Relaxed structures: CdZn3O4

The amount of N in CdZn3O4 was varied, by putting it in place of one O atom (site 1 of 4) in cells of 32 and 8 atoms. In each cell the atoms and the lattice relaxed.

N substituting for O (site 1 of 4) in CdZn3O4 (P3m1), 6.25% N, spin-polarized, relaxed in PBE (GPAW):
{"group": "P3m1", "cell": {"a": 6.679, "c": 11.044}, "sites": [["Cd", "1b", "1/3", "2/3", 0.9919], ["Cd", "3d", 0.3332, 0.1666, 0.995], ["N", "1a", 0, 0, 0.5545], ["O", "1a", 0, 0, 0.0845], ["O", "1b", "1/3", "2/3", 0.3192], ["O", "1b", "1/3", "2/3", 0.7904], ["O", "3d", 0.0017, 0.5009, 0.0833], ["O", "3d", 0.3339, 0.1669, 0.7944], ["O", "3d", 0.3352, 0.1676, 0.3175], ["O", "3d", 0.5011, 0.0021, 0.5543], ["Zn", "1a", 0, 0, 0.2628], ["Zn", "1a", 0, 0, 0.7314], ["Zn", "1b", "1/3", "2/3", 0.5003], ["Zn", "3d", 0.0009, 0.5005, 0.2617], ["Zn", "3d", 0.3253, 0.1626, 0.499], ["Zn", "3d", 0.5011, 0.0021, 0.7356]]}

N substituting for O (site 1 of 4) in CdZn3O4 (P3m1), 25% N, spin-polarized, relaxed in PBE (GPAW):
8
Lattice="1.654 -2.8648 0 -3.308 0 0 0 0 -11.1718" pbc="T T T"
Cd -1.654 -0.955 -11.097
O -1.654 -0.955 -8.905
Zn 0 -1.91 -8.173
N 0 -1.91 -6.196
Zn -1.654 -0.955 -5.57
O -1.654 -0.955 -3.551
Zn 0 -1.91 -2.914
O 0 -1.91 -0.954
